Relaxed structures: WSeTe

In a sheet of WSeTe, one Te atom in 12 was replaced by Cl or As. All runs used one cell of 36 atoms, in which the atoms and the in-plane lattice relaxed.

Cl substituting for Te in a sheet of WSeTe, 1 in 12, spin-polarized, relaxed in PBE:
36
Lattice="-10.2729 5.9311 0 0 -11.8621 0 0 0 16.529" pbc="T T F"
Se -8.561 -4.943 6.442
Se -1.707 -10.861 6.513
Se -3.432 -7.904 6.538
Se -0.009 -7.919 6.513
Se -5.141 -4.93 6.513
Se -6.84 -1.987 6.513
Se -3.417 -1.973 6.538
Se -8.561 0.98 6.538
Se -10.26 3.952 6.513
Se -6.862 3.952 6.513
Se -1.712 -4.943 6.553
Se -5.136 0.989 6.553
W -8.561 -6.886 8.116
W -5.162 -6.905 8.145
W -10.244 -3.971 8.116
W -6.877 -3.971 8.116
W -8.561 -1.018 8.145
W -1.686 -0.974 8.145
W -3.402 -9.879 8.162
W -1.706 -6.942 8.162
W -3.446 -3.948 8.162
W -5.143 -1.011 8.162
W -10.257 1.993 8.162
W -6.865 1.993 8.162
Cl -8.561 -4.943 9.665
Te -1.67 -10.873 10.034
Te -6.871 -7.872 10.034
Te -3.443 -7.897 10.032
Te -5.179 -4.942 10.034
Te -1.712 -4.943 10.027
Te -10.253 -2.014 10.034
Te -6.869 -2.014 10.034
Te -3.406 -1.966 10.032
Te -8.561 0.967 10.032
Te -5.136 0.989 10.027
Te -10.251 3.99 10.034

As substituting for Te in a sheet of WSeTe, 1 in 12, relaxed in PBE:
36
Lattice="-10.275 5.9322 0 0 -11.8645 0 0 0 16.529" pbc="T T F"
Se -8.562 -4.944 6.422
Se -3.416 -7.915 6.529
Se 0.001 -7.907 6.518
Se -5.136 -4.945 6.518
Se -1.712 -4.944 6.526
Se -6.851 -1.975 6.518
Se -3.434 -1.983 6.529
Se -0.002 -1.978 6.518
Se -8.562 0.999 6.529
Se -5.137 0.989 6.526
Se -1.714 0.987 6.518
Se -6.848 3.954 6.518
W -8.562 -6.85 8.121
W -5.137 -6.921 8.145
W -10.214 -3.99 8.121
W -6.911 -3.99 8.121
W -8.562 -0.988 8.145
W -1.713 -0.989 8.145
W -1.704 -6.918 8.159
W -3.427 -3.963 8.159
W -0.006 -3.949 8.159
W -5.146 -0.986 8.159
W -6.843 1.983 8.159
W -3.423 1.969 8.159
As -8.562 -4.944 9.853
Te -1.66 -10.871 10.013
Te -6.88 -7.866 10.013
Te -3.426 -7.909 10.028
Te -5.19 -4.939 10.013
Te -1.712 -4.944 10.042
Te -10.252 -2.025 10.013
Te -6.872 -2.025 10.013
Te -3.424 -1.977 10.028
Te -8.562 0.987 10.028
Te -5.137 0.989 10.042
Te -10.245 3.998 10.013
